Crystal record: Cs2TaOBr3Cl2 (Fmm2)

Cs2TaOBr3Cl2 was built from Cs2TaOCl5 (I4mm) by replacing 60% of the Cl by Br in an ordered pattern.

How was it computed?
r2SCAN: meta-GGA DFT (our DFT code), gave the structure
HSE06: hybrid DFT (VASP), at the r2SCAN geometry
PBEsol: plane-wave DFT (our DFT code), relaxed for itself
MACE-MPA-0: machine-learned potential, relaxed for itself

Computing times, on virtual CPUs of a shared AMD EPYC server
Method | k-points | One run
r2SCAN (our DFT code) | 5×5×5 | 84 s on 1 CPU
PBEsol (our DFT code) | 5×5×5 | 41 s on 1 CPU
TM (VASP) | 5×5×5 | not given
r2SCAN (our DFT code, second run) | 5×5×5 | 56 s on 1 CPU
HSE06 (VASP) | 3×3×3 | not given
RS-DDH (our DFT code) | 3×3×3 | 86 s on 1 CPU
MACE-MPA-0 | n/a | under 1 s on 1 CPU
One run is the wall time to compute the 9-atom cell from scratch, at fixed geometry with those k-points, plus any analysis of its bands, orbitals and charges, which differs between methods. One run of RS-DDH (our DFT code) leaves out the run for its permittivity.

The formation energy's elemental references include the Br2 molecule.

Where are the atoms?
The crystal is orthorhombic, Fmm2 (No. 42), with a = 10.299 Å, b = 10.459 Å, c = 11.129 Å. Its sites are O 4a (0, 0, 0.9278); Br 4a (0, 0, 0.5167), 8d (0.2511, 0, 0.2502); Cl 8c (0, 0.2712, 0.2508); Cs 8b (1/4, 1/4, 0.0004); Ta 4a (0, 0, 0.7721). Ta has 3 Br at 2.58 to 2.84, 2 Cl at 2.40 and 1 O at 1.73 Å.

What does the calculation predict?
Property | r2SCAN | HSE06 | PBEsol | MACE-MPA-0
Band gap (eV) | 2.36 | 3.17 | 1.95 | n/a
Formation energy (eV/atom) | −2.040 | n/a | −1.843 | −1.869
Volume per atom (Å³) | 33.30 | n/a | 31.83 | 35.68
Harmonic-mean hole mass (m_e) | 1.22 | n/a | 1.07 | n/a
Long-wavelength refractive index | 1.70 | n/a | 1.79 | n/a

In r2SCAN the gap is indirect; the valence edge is mainly Br p; the conduction edge is mainly Ta d. The hybrid RS-DDH in our DFT code disagrees on the band gap, giving 4.60 eV. Local-orbital LDA in the program SIESTA disagrees on the volume per atom, giving 28.36 Å³.

What is known of its stability?
At 0 K, r2SCAN finds a vibration that is very soft or unstable.